Relaxed structures: VHfSSe3

In VHfSSe3, the spins of the V atoms were started parallel, alternating in sign from one plane of V to the next, or absent. The atoms, the lattice and the sizes of the moments relaxed in each state.

VHfSSe3 (P3m1), spins ferromagnetic, relaxed in PBE+D3(BJ) (VASP):
{"group": "P3m1", "cell": {"a": 3.524, "c": 11.717}, "sites": [["Hf", "1a", 0, 0, 0.4921], ["S", "1b", "1/3", "2/3", 0.3668], ["Se", "1b", "1/3", "2/3", 0.8751], ["Se", "1c", "2/3", "1/3", 0.1282], ["Se", "1c", "2/3", "1/3", 0.6361], ["V", "1a", 0, 0, 0.0016]]}

VHfSSe3 (started in P3m1), spins alternating (10-10) planes, relaxed in PBE+D3(BJ) (VASP):
{"group": "Cm", "cell": {"a": 6.037, "b": 3.49, "c": 11.807, "beta": 90.01}, "sites": [["Hf", "2a", 0.4999, 0.5, 0.4921], ["S", "2a", 0.1665, 0.5, 0.3662], ["Se", "2a", 0.1667, 0.5, 0.8745], ["Se", "2a", 0.3334, 0, 0.6363], ["Se", "2a", 0.3335, 0, 0.1292], ["V", "2a", 0.0001, 0, 0.0017]]}

VHfSSe3 (P3m1), no spin, relaxed in PBE+D3(BJ) (VASP):
{"group": "P3m1", "cell": {"a": 3.487, "c": 11.809}, "sites": [["Hf", "1a", 0, 0, 0.492], ["S", "1b", "1/3", "2/3", 0.3662], ["Se", "1b", "1/3", "2/3", 0.8745], ["Se", "1c", "2/3", "1/3", 0.1293], ["Se", "1c", "2/3", "1/3", 0.6362], ["V", "1a", 0, 0, 0.0017]]}
